Relaxed structures: InAlPAs

The amount of Sn in InAlPAs was varied, by putting it in place of one In atom (next to 4 As) in cells of 32 and 16 atoms. In each cell the atoms and the lattice relaxed.

InAlPAs (R3m), relaxed in r2SCAN (VASP):
{"group": "R3m", "cell": {"a": 4.091, "c": 40.181}, "sites": [["Al", "3a", 0, 0, 0.2522], ["Al", "3a", 0, 0, 0.9954], ["As", "3a", 0, 0, 0.4392], ["As", "3a", 0, 0, 0.6815], ["In", "3a", 0, 0, 0.5045], ["In", "3a", 0, 0, 0.7472], ["P", "3a", 0, 0, 0.1936], ["P", "3a", 0, 0, 0.9363]]}

InAlPAs (R3m), relaxed in PBEsol (VASP):
{"group": "R3m", "cell": {"a": 4.085, "c": 40.067}, "sites": [["Al", "3a", 0, 0, 0.2523], ["Al", "3a", 0, 0, 0.9954], ["As", "3a", 0, 0, 0.4393], ["As", "3a", 0, 0, 0.6816], ["In", "3a", 0, 0, 0.5045], ["In", "3a", 0, 0, 0.7472], ["P", "3a", 0, 0, 0.1935], ["P", "3a", 0, 0, 0.9361]]}

Sn substituting for In (next to 4 As) in InAlPAs (R3m), 12.5% Sn, relaxed in r2SCAN (VASP):
{"group": "R3m", "cell": {"a": 8.183, "c": 40.386}, "sites": [["Al", "3a", 0, 0, 0.2526], ["Al", "3a", 0, 0, 0.995], ["Al", "9b", 0.0003, 0.5001, 0.2525], ["Al", "9b", 0.0014, 0.5007, 0.9948], ["As", "3a", 0, 0, 0.4396], ["As", "3a", 0, 0, 0.6801], ["As", "9b", 0.0001, 0.5, 0.6811], ["As", "9b", 0.169, 0.3379, 0.7731], ["In", "3a", 0, 0, 0.5049], ["In", "9b", 0.1669, 0.3338, 0.8387], ["In", "9b", 0.1682, 0.3365, 0.0796], ["P", "3a", 0, 0, 0.1943], ["P", "3a", 0, 0, 0.9362], ["P", "9b", 0.0001, 0.5001, 0.9362], ["P", "9b", 0.0002, 0.5001, 0.194], ["Sn", "3a", 0, 0, 0.7473]]}

Sn substituting for In (next to 4 As) in InAlPAs (R3m), 12.5% Sn, relaxed in PBEsol (VASP):
{"group": "R3m", "cell": {"a": 8.174, "c": 40.227}, "sites": [["Al", "3a", 0, 0, 0.0051], ["Al", "3a", 0, 0, 0.7472], ["Al", "9b", 0.1668, 0.3336, 0.0807], ["Al", "9b", 0.1673, 0.3347, 0.3385], ["As", "3a", 0, 0, 0.3193], ["As", "3a", 0, 0, 0.5603], ["As", "9b", 0.0057, 0.5028, 0.5603], ["As", "9b", 0.1667, 0.3334, 0.6523], ["In", "3a", 0, 0, 0.4949], ["In", "9b", 0.0004, 0.5002, 0.4946], ["In", "9b", 0.0038, 0.5019, 0.2538], ["P", "3a", 0, 0, 0.064], ["P", "3a", 0, 0, 0.8059], ["P", "9b", 0.0003, 0.5001, 0.064], ["P", "9b", 0.1667, 0.3335, 0.1395], ["Sn", "3a", 0, 0, 0.2523]]}

Sn substituting for In (next to 4 As) in InAlPAs (R3m), 25% Sn, relaxed in r2SCAN (VASP):
16
Lattice="-4.0812 0 0 2.0406 -3.5344 0 0 2.3563 27.3626" pbc="T T T"
Al 0 0 0.121
P 0 0 2.501
Al 0 -2.356 3.197
P 0 -2.356 5.565
In -2.041 -1.178 6.473
As -2.041 -1.178 9.146
Sn 0 0 10.405
As 0 0 13.279
Al -2.041 1.178 14.071
P -2.041 1.178 16.442
Al -2.041 -1.178 17.145
P -2.041 -1.178 19.504
In 0 0 20.41
As 0 0 23.037
In -2.041 1.178 24.061
As -2.041 1.178 26.703

Sn substituting for In (next to 4 As) in InAlPAs (R3m), 25% Sn, relaxed in PBEsol (VASP):
16
Lattice="-4.0728 0 0 2.0364 -3.5271 0 0 2.3514 27.1559" pbc="T T T"
Al 0 0 0.136
P 0 0 2.516
Al 0 -2.351 3.192
P 0 -2.351 5.564
In -2.036 -1.176 6.45
As -2.036 -1.176 9.13
Sn 0 0 10.364
As 0 0 13.12
Al -2.036 1.176 13.919
P -2.036 1.176 16.281
Al -2.036 -1.176 16.978
P -2.036 -1.176 19.335
In 0 0 20.238
As 0 0 22.852
In -2.036 1.176 23.877
As -2.036 1.176 26.507
